Computed properties of CdRh2Se4 (C2/m)

This crystal was modelled from CoRh2Se4 (C2/m) by replacing Co by Cd.

r2SCAN: meta-GGA DFT (VASP), gave the structure
HSE06: hybrid DFT (VASP), at the r2SCAN geometry
PBEsol: plane-wave DFT (VASP), relaxed for itself
SevenNet-l3i5: machine-learned potential, relaxed for itself

Computing times, on virtual CPUs of a shared Intel Xeon server
Method | k-points | One run
r2SCAN (VASP) | 10×10×7 | not given
r2SCAN (GPAW) | 10×10×7 | 19 min on 8 CPUs
PBEsol (VASP) | 10×10×7 | not given
MGGAC (VASP) | 10×10×7 | not given
HSE06 (VASP) | 6×6×4 | not given
SevenNet-l3i5 | n/a | under 1 s on 1 CPU
PBEsol+DMFT (w2dynamics) | 10×6×10 | not given
One run is the wall time to compute the 7-atom cell from scratch, at fixed geometry with those k-points, plus any analysis of its bands, orbitals and charges, which differs between methods. DMFT's k-points and times are for primitive cells, which can have fewer atoms, and one run covers its bands and all the iterations of its loop.

The density of states is a broadened average over interpolated bands, and can be 20% or more from the value at the Fermi level itself.

The crystal is monoclinic (C2/m). Its primitive cell in POSCAR format:
CdRh2Se4
1.0
0 -3.755 0
3.1321 1.8775 6.2197
-6.5388 0 -0.0995
Cd Se Rh
1 4 2
Direct
0 0 0
0.853 0.7059 0.5176
0.147 0.2941 0.4824
0.6461 0.2922 0.9775
0.3539 0.7078 0.0225
0.7471 0.4942 0.738
0.2529 0.5058 0.262

Property | Method and value
Band gap (eV) | r2SCAN gives 0.16, HSE06 gives 0.57, PBEsol gives 0.00
Formation energy (eV/atom) | r2SCAN gives −0.497, PBEsol gives −0.389, SevenNet-l3i5 gives −0.406
Volume per atom (Å³) | r2SCAN gives 21.65, PBEsol gives 20.94, SevenNet-l3i5 gives 22.00
Bulk modulus (GPa) | SevenNet-l3i5 gives 56
Density of states at E_F (states/eV per atom) | PBEsol gives 0.21

Dynamical mean-field theory (PBEsol+DMFT in w2dynamics; U = 4.5 eV and J = 0.67 eV on Rh d; a static U of 3 eV on Se p) describes the paramagnet at 600 K. Such results depend on U and J, and a gap is typically 0.6 eV off. The paramagnet is an insulator, whose states are 33% Rh d just below the gap and 44% just above. It has a gap of about 0.2 eV and no large unscreened d moment.

At 0 K, SevenNet-l3i5 finds no imaginary vibration in a supercell of 28 atoms.